Relaxed structures: Ba3InSe4Cl

One point defect at a time was put into Ba3InSe4Cl: In vacancy; In interstitial; Li interstitial. The perfect cell has 36 atoms. Its lattice was held, and the atoms relaxed.

A neutral In vacancy in Ba3InSe4Cl (I4/mcm), 36-atom cell, spin-polarized, relaxed in r2SCAN:
{"group": "Amm2", "cell": {"a": 12.17, "b": 12.17, "c": 15.216}, "sites": [["Ba", "4c", 0.1599, 0, 0.253], ["Ba", "4c", 0.3459, 0, 0.7515], ["Ba", "4d", 0, 0.1545, 0.7513], ["Ba", "4e", 0.5, 0.1639, 0.2357], ["Ba", "8f", 0.2636, 0.2456, 0.4988], ["Cl", "8f", 0.2506, 0.2465, 0.2576], ["In", "2a", 0, 0, 0.002], ["In", "2a", 0, 0, 0.5017], ["In", "2b", 0.5, 0, 0.9969], ["Se", "4c", 0.1599, 0, 0.8927], ["Se", "4c", 0.167, 0, 0.6021], ["Se", "4c", 0.3374, 0, 0.1038], ["Se", "4c", 0.4012, 0, 0.3894], ["Se", "4d", 0, 0.1589, 0.1121], ["Se", "4d", 0, 0.1595, 0.3926], ["Se", "4e", 0.5, 0.1309, 0.6076], ["Se", "4e", 0.5, 0.1652, 0.895]]}

A neutral In vacancy in Ba3InSe4Cl (I4/mcm), 36-atom cell, spin-polarized, relaxed in PBEsol:
{"group": "Amm2", "cell": {"a": 11.937, "b": 11.937, "c": 15.054}, "sites": [["Ba", "4c", 0.1598, 0, 0.2547], ["Ba", "4c", 0.3475, 0, 0.7519], ["Ba", "4d", 0, 0.1528, 0.7515], ["Ba", "4e", 0.5, 0.1631, 0.2339], ["Ba", "8f", 0.2628, 0.2456, 0.4981], ["Cl", "8f", 0.2506, 0.2469, 0.2583], ["In", "2a", 0, 0, 0.0026], ["In", "2a", 0, 0, 0.5028], ["In", "2b", 0.5, 0, 0.9961], ["Se", "4c", 0.1626, 0, 0.8928], ["Se", "4c", 0.1701, 0, 0.603], ["Se", "4c", 0.3343, 0, 0.1035], ["Se", "4c", 0.3996, 0, 0.3898], ["Se", "4d", 0, 0.1611, 0.1135], ["Se", "4d", 0, 0.1623, 0.3931], ["Se", "4e", 0.5, 0.13, 0.605], ["Se", "4e", 0.5, 0.1683, 0.8937]]}

A neutral In interstitial in Ba3InSe4Cl (I4/mcm), 36-atom cell, relaxed in r2SCAN:
37
Lattice="-4.3028 4.3028 -7.6082 4.3028 -4.3028 -7.6082 -8.6055 -8.6055 0" pbc="T T T"
Cl -4.394 -4.368 -14.839
Cl -0.112 -0.051 -14.837
Se -7.369 -5.704 -12.906
Se -1.467 -3.084 -12.919
In -5.724 -2.579 -11.691
Ba -3.799 -5.119 -11.405
Ba -0.098 -0.031 -11.421
Se -5.683 -7.468 -9.842
Se 1.473 -3.004 -9.751
Se -1.212 -5.827 -9.655
Se -10.141 -5.673 -9.73
Se -7.737 -2.631 -9.737
Se -2.742 -1.069 -9.671
Cl -4.542 -4.295 -8.392
Ba -7.335 -5.709 -7.831
Ba -1.258 -2.846 -7.769
Ba -5.617 -1.396 -7.715
Cl -8.558 -8.587 -7.612
Ba -3.077 -7.388 -7.591
Ba -3.114 1.331 -7.564
Ba -5.688 -10.009 -7.531
Ba 1.219 -5.691 -7.376
Ba -10.085 -3.062 -7.41
Se -2.231 -5.043 -5.807
Se -7.128 -3.281 -5.556
Se -5.837 -7.225 -5.53
Se -10.023 -5.836 -5.465
Se -2.953 -1.416 -5.513
Se 1.207 -2.952 -5.412
Ba -0.099 -0.113 -3.918
In -4.568 -8.57 -3.802
In -8.582 -4.606 -3.819
In -4.201 -0.077 -3.767
In -0.181 -4.309 -3.712
Ba -4.486 -4.211 -3.681
Se -7.249 -5.871 -2.089
Se -1.506 -2.826 -2.042

A neutral In interstitial in Ba3InSe4Cl (I4/mcm), 36-atom cell, relaxed in PBEsol:
37
Lattice="-4.2203 4.2203 -7.5271 4.2203 -4.2203 -7.5271 -8.4405 -8.4405 0" pbc="T T T"
Cl -4.31 -4.28 -14.633
Cl -0.114 -0.051 -14.65
Se -7.203 -5.587 -12.753
Se -1.436 -3.024 -12.79
In -5.649 -2.592 -11.583
Ba -3.688 -5.027 -11.269
Ba -0.098 -0.035 -11.306
Se -5.585 -7.314 -9.734
Se -10.002 -5.592 -9.624
Se 1.495 -2.914 -9.648
Se -7.612 -2.567 -9.585
Se -2.736 -1.109 -9.603
Se -1.17 -5.726 -9.518
Cl -4.45 -4.236 -8.3
Ba -7.22 -5.58 -7.78
Ba -1.19 -2.785 -7.727
Cl -8.401 -8.409 -7.59
Ba -5.505 -1.363 -7.638
Ba -3.027 -7.245 -7.508
Ba -3.072 1.272 -7.492
Ba -5.555 -9.788 -7.447
Ba 1.186 -5.558 -7.257
Ba -9.893 -3.021 -7.294
Se -2.171 -4.918 -5.77
Se -5.749 -7.029 -5.481
Se -6.967 -3.215 -5.516
Se -2.864 -1.436 -5.474
Se -9.855 -5.763 -5.412
Se 1.218 -2.843 -5.353
Ba -0.094 -0.105 -3.858
In -4.518 -8.393 -3.754
In -8.406 -4.534 -3.781
In -0.225 -4.204 -3.713
In -4.082 -0.088 -3.728
Ba -4.393 -4.131 -3.64
Se -7.073 -5.78 -2.049
Se -1.513 -2.737 -2.01

A neutral Li interstitial in Ba3InSe4Cl (I4/mcm), 36-atom cell, spin-polarized, relaxed in r2SCAN:
37
Lattice="-4.3028 4.3028 -7.6082 4.3028 -4.3028 -7.6082 -8.6055 -8.6055 0" pbc="T T T"
Cl -4.301 -4.196 -14.918
Se -1.397 -2.8 -13.072
Se -7.314 -5.687 -13.044
Ba -4.431 -4.118 -11.615
In -0.019 -4.205 -11.455
Ba -0.081 0.047 -11.364
In -4.769 -8.955 -11.287
Li -2.925 -7.112 -10.602
Se -10.065 -5.646 -9.82
Se -7.257 -2.838 -9.818
Se 1.358 -2.828 -9.827
Se -3.015 -1.392 -9.817
Se -5.361 -6.813 -9.719
Se -1.353 -5.54 -9.697
Cl -8.573 -8.545 -7.956
Ba -3.119 1.3 -7.763
Ba -5.605 -9.791 -7.725
Ba -7.34 -5.564 -7.636
Ba 1.333 -5.516 -7.633
Ba -9.983 -2.921 -7.636
Ba -1.33 -2.853 -7.633
Ba -5.752 -1.333 -7.497
Ba -2.994 -7.181 -7.402
Cl -4.313 -4.185 -7.31
Se -10.14 -5.721 -5.779
Se -1.343 -5.529 -5.458
Se 1.393 -2.793 -5.496
Se -2.917 -1.281 -5.463
Se -5.803 -7.197 -5.435
Se -7.431 -3.012 -5.381
Ba -4.235 -4.315 -4.007
In -4.375 -8.561 -3.812
In 0.028 -4.159 -3.81
Ba -0.07 0.035 -3.755
Se -1.508 -2.899 -2.209
Se -6.93 -5.244 -2.111
Cl -8.661 -8.457 -0.347

A neutral Li interstitial in Ba3InSe4Cl (I4/mcm), 36-atom cell, spin-polarized, relaxed in PBEsol:
37
Lattice="-4.2203 4.2203 -7.5271 4.2203 -4.2203 -7.5271 -8.4405 -8.4405 0" pbc="T T T"
Cl -4.226 -4.116 -14.757
Se -7.149 -5.605 -12.911
Se -1.397 -2.727 -12.934
Ba -4.338 -4.042 -11.509
In -0.013 -4.119 -11.328
In -4.702 -8.808 -11.171
Ba -0.077 0.058 -11.227
Li -2.881 -6.988 -10.476
Se -9.894 -5.559 -9.705
Se -7.093 -2.759 -9.711
Se 1.379 -2.728 -9.734
Se -2.943 -1.404 -9.709
Se -5.289 -6.682 -9.612
Se -1.327 -5.434 -9.559
Cl -8.414 -8.376 -7.884
Ba -3.088 1.246 -7.691
Ba -5.478 -9.584 -7.635
Ba -7.219 -5.446 -7.559
Ba -9.78 -2.884 -7.559
Ba 1.309 -5.383 -7.547
Ba -1.277 -2.797 -7.547
Ba -5.635 -1.301 -7.41
Ba -2.947 -7.053 -7.321
Cl -4.23 -4.112 -7.23
Se -9.971 -5.637 -5.735
Se -5.719 -7.035 -5.384
Se -1.323 -5.429 -5.41
Se 1.402 -2.704 -5.438
Se -2.841 -1.283 -5.407
Se -7.283 -2.949 -5.326
Ba -4.156 -4.224 -3.982
In -4.289 -8.395 -3.774
In 0.039 -4.067 -3.763
Ba -0.056 0.037 -3.7
Se -1.518 -2.829 -2.182
Se -6.796 -5.175 -2.085
Cl -8.49 -8.3 -0.357
